Relaxed structures: CuGaSe2

In CuGaSe2, one Ga atom in 10 was replaced by Be or Nb. All runs used one cell of 40 atoms, in which the atoms and the lattice relaxed.

Be substituting for Ga in CuGaSe2 (I-42d), 1 in 10, relaxed in r2SCAN:
{"group": "I-4", "cell": {"a": 12.493, "c": 11.009}, "sites": [["Be", "2a", 0, 0, 0], ["Cu", "2b", 0, 0, 0.5], ["Cu", "2c", 0, 0.5, 0.25], ["Cu", "8g", 0.097, 0.1989, 0.7547], ["Cu", "8g", 0.0997, 0.7037, 0.9983], ["Ga", "2d", 0, 0.5, 0.75], ["Ga", "8g", 0.0991, 0.7002, 0.5002], ["Ga", "8g", 0.1004, 0.1951, 0.245], ["Se", "8g", 0.046, 0.8578, 0.8842], ["Se", "8g", 0.0481, 0.3506, 0.1246], ["Se", "8g", 0.0512, 0.8521, 0.3736], ["Se", "8g", 0.0534, 0.3485, 0.6258], ["Se", "8g", 0.2496, 0.2503, 0.3738]]}

Be substituting for Ga in CuGaSe2 (I-42d), 1 in 10, relaxed in PBEsol:
{"group": "I-4", "cell": {"a": 12.404, "c": 10.978}, "sites": [["Be", "2a", 0, 0, 0], ["Cu", "2b", 0, 0, 0.5], ["Cu", "2c", 0, 0.5, 0.25], ["Cu", "8g", 0.097, 0.1988, 0.7548], ["Cu", "8g", 0.0998, 0.7036, 0.9984], ["Ga", "2d", 0, 0.5, 0.75], ["Ga", "8g", 0.0989, 0.7001, 0.5003], ["Ga", "8g", 0.1005, 0.1949, 0.2448], ["Se", "8g", 0.0448, 0.857, 0.8852], ["Se", "8g", 0.0463, 0.3514, 0.1246], ["Se", "8g", 0.0521, 0.8538, 0.3735], ["Se", "8g", 0.0554, 0.3475, 0.626], ["Se", "8g", 0.248, 0.7503, 0.1263]]}

Nb substituting for Ga in CuGaSe2 (I-42d), 1 in 10, spin-polarized, relaxed in r2SCAN:
{"group": "I-4", "cell": {"a": 12.552, "c": 11.169}, "sites": [["Cu", "2b", 0, 0, 0.5], ["Cu", "2c", 0, 0.5, 0.25], ["Cu", "8g", 0.0979, 0.6989, 0.9987], ["Cu", "8g", 0.1001, 0.2002, 0.7476], ["Ga", "2d", 0, 0.5, 0.75], ["Ga", "8g", 0.1011, 0.6996, 0.4994], ["Ga", "8g", 0.1027, 0.2023, 0.2543], ["Nb", "2a", 0, 0, 0], ["Se", "8g", 0.0488, 0.3504, 0.1262], ["Se", "8g", 0.0501, 0.8508, 0.3758], ["Se", "8g", 0.0505, 0.3498, 0.6242], ["Se", "8g", 0.052, 0.8441, 0.8685], ["Se", "8g", 0.2457, 0.753, 0.1222]]}

Nb substituting for Ga in CuGaSe2 (I-42d), 1 in 10, spin-polarized, relaxed in PBEsol:
{"group": "I-4", "cell": {"a": 12.461, "c": 11.145}, "sites": [["Cu", "2b", 0, 0, 0.5], ["Cu", "2c", 0, 0.5, 0.25], ["Cu", "8g", 0.0978, 0.6991, 0.9989], ["Cu", "8g", 0.1004, 0.2002, 0.7481], ["Ga", "2d", 0, 0.5, 0.75], ["Ga", "8g", 0.1007, 0.6997, 0.4994], ["Ga", "8g", 0.1024, 0.2022, 0.254], ["Nb", "2a", 0, 0, 0], ["Se", "8g", 0.047, 0.3516, 0.1259], ["Se", "8g", 0.0503, 0.8443, 0.8704], ["Se", "8g", 0.0512, 0.8529, 0.3757], ["Se", "8g", 0.0528, 0.3487, 0.6246], ["Se", "8g", 0.2443, 0.7539, 0.1222]]}
